Relaxed structures: In2Ga2P3As

In In2Ga2P3As, every P atom was replaced by N or Sb. Each began in the structure of In2Ga2P3As, and the atoms and the lattice relaxed within its symmetry.

In2Ga2P3As (R3m), relaxed in r2SCAN (our DFT code):
{"group": "R3m", "cell": {"a": 4.054, "c": 39.819}, "sites": [["As", "3a", 0, 0, 0.8148], ["Ga", "3a", 0, 0, 0.5017], ["Ga", "3a", 0, 0, 0.9996], ["In", "3a", 0, 0, 0.2507], ["In", "3a", 0, 0, 0.7486], ["P", "3a", 0, 0, 0.0588], ["P", "3a", 0, 0, 0.3149], ["P", "3a", 0, 0, 0.5608]]}

In2Ga2P3As (R3m), relaxed in PBEsol (our DFT code):
{"group": "R3m", "cell": {"a": 4.04, "c": 39.662}, "sites": [["As", "3a", 0, 0, 0.1852], ["Ga", "3a", 0, 0, 0.0005], ["Ga", "3a", 0, 0, 0.4983], ["In", "3a", 0, 0, 0.2514], ["In", "3a", 0, 0, 0.7492], ["P", "3a", 0, 0, 0.4391], ["P", "3a", 0, 0, 0.6851], ["P", "3a", 0, 0, 0.9412]]}

In2Ga2P3As (R3m), relaxed in MS0 (VASP):
{"group": "R3m", "cell": {"a": 4.064, "c": 39.974}, "sites": [["As", "3a", 0, 0, 0.8148], ["Ga", "3a", 0, 0, 0.5019], ["Ga", "3a", 0, 0, 0.9997], ["In", "3a", 0, 0, 0.2506], ["In", "3a", 0, 0, 0.7487], ["P", "3a", 0, 0, 0.0587], ["P", "3a", 0, 0, 0.3148], ["P", "3a", 0, 0, 0.5608]]}

In2Ga2P3As (R3m), relaxed in vdW-DF-C09 (SIESTA):
{"group": "R3m", "cell": {"a": 4.08, "c": 40.044}, "sites": [["As", "3a", 0, 0, 0.1853], ["Ga", "3a", 0, 0, 0.0005], ["Ga", "3a", 0, 0, 0.4983], ["In", "3a", 0, 0, 0.2514], ["In", "3a", 0, 0, 0.7492], ["P", "3a", 0, 0, 0.439], ["P", "3a", 0, 0, 0.6851], ["P", "3a", 0, 0, 0.9411]]}

In2Ga2N3As (R3m), relaxed in r2SCAN (our DFT code):
{"group": "R3m", "cell": {"a": 3.556, "c": 35.217}, "sites": [["As", "3a", 0, 0, 0.8137], ["Ga", "3a", 0, 0, 0.512], ["Ga", "3a", 0, 0, 0.9974], ["In", "3a", 0, 0, 0.2538], ["In", "3a", 0, 0, 0.739], ["N", "3a", 0, 0, 0.0523], ["N", "3a", 0, 0, 0.3155], ["N", "3a", 0, 0, 0.5665]]}

In2Ga2N3As (R3m), relaxed in PBEsol (our DFT code):
{"group": "R3m", "cell": {"a": 3.541, "c": 35.307}, "sites": [["As", "3a", 0, 0, 0.8133], ["Ga", "3a", 0, 0, 0.5124], ["Ga", "3a", 0, 0, 0.9972], ["In", "3a", 0, 0, 0.2541], ["In", "3a", 0, 0, 0.7387], ["N", "3a", 0, 0, 0.0522], ["N", "3a", 0, 0, 0.3155], ["N", "3a", 0, 0, 0.5666]]}

In2Ga2N3As (R3m), relaxed in MS0 (VASP):
{"group": "R3m", "cell": {"a": 3.564, "c": 35.233}, "sites": [["As", "3a", 0, 0, 0.8137], ["Ga", "3a", 0, 0, 0.5118], ["Ga", "3a", 0, 0, 0.9978], ["In", "3a", 0, 0, 0.2538], ["In", "3a", 0, 0, 0.7391], ["N", "3a", 0, 0, 0.0523], ["N", "3a", 0, 0, 0.3155], ["N", "3a", 0, 0, 0.5661]]}

In2Ga2N3As (R3m), relaxed in vdW-DF-C09 (SIESTA):
{"group": "R3m", "cell": {"a": 3.58, "c": 35.518}, "sites": [["As", "3a", 0, 0, 0.8132], ["Ga", "3a", 0, 0, 0.5123], ["Ga", "3a", 0, 0, 0.9971], ["In", "3a", 0, 0, 0.2541], ["In", "3a", 0, 0, 0.7386], ["N", "3a", 0, 0, 0.0523], ["N", "3a", 0, 0, 0.3156], ["N", "3a", 0, 0, 0.5668]]}

In2Ga2Sb3As (R3m), relaxed in r2SCAN (our DFT code):
{"group": "R3m", "cell": {"a": 4.413, "c": 43.423}, "sites": [["As", "3a", 0, 0, 0.8145], ["Ga", "3a", 0, 0, 0.001], ["Ga", "3a", 0, 0, 0.4968], ["In", "3a", 0, 0, 0.2495], ["In", "3a", 0, 0, 0.7536], ["Sb", "3a", 0, 0, 0.0619], ["Sb", "3a", 0, 0, 0.3146], ["Sb", "3a", 0, 0, 0.558]]}

In2Ga2Sb3As (R3m), relaxed in PBEsol (our DFT code):
{"group": "R3m", "cell": {"a": 4.392, "c": 43.229}, "sites": [["As", "3a", 0, 0, 0.8147], ["Ga", "3a", 0, 0, 0.001], ["Ga", "3a", 0, 0, 0.4965], ["In", "3a", 0, 0, 0.2495], ["In", "3a", 0, 0, 0.7538], ["Sb", "3a", 0, 0, 0.0619], ["Sb", "3a", 0, 0, 0.3146], ["Sb", "3a", 0, 0, 0.5579]]}

In2Ga2Sb3As (R3m), relaxed in MS0 (VASP):
{"group": "R3m", "cell": {"a": 4.406, "c": 43.366}, "sites": [["As", "3a", 0, 0, 0.8144], ["Ga", "3a", 0, 0, 0.0012], ["Ga", "3a", 0, 0, 0.497], ["In", "3a", 0, 0, 0.2494], ["In", "3a", 0, 0, 0.7534], ["Sb", "3a", 0, 0, 0.062], ["Sb", "3a", 0, 0, 0.3145], ["Sb", "3a", 0, 0, 0.5581]]}

In2Ga2Sb3As (R3m), relaxed in vdW-DF-C09 (SIESTA):
{"group": "R3m", "cell": {"a": 4.43, "c": 43.601}, "sites": [["As", "3a", 0, 0, 0.1852], ["Ga", "3a", 0, 0, 0.5035], ["Ga", "3a", 0, 0, 0.9991], ["In", "3a", 0, 0, 0.2462], ["In", "3a", 0, 0, 0.7505], ["Sb", "3a", 0, 0, 0.4421], ["Sb", "3a", 0, 0, 0.6855], ["Sb", "3a", 0, 0, 0.938]]}
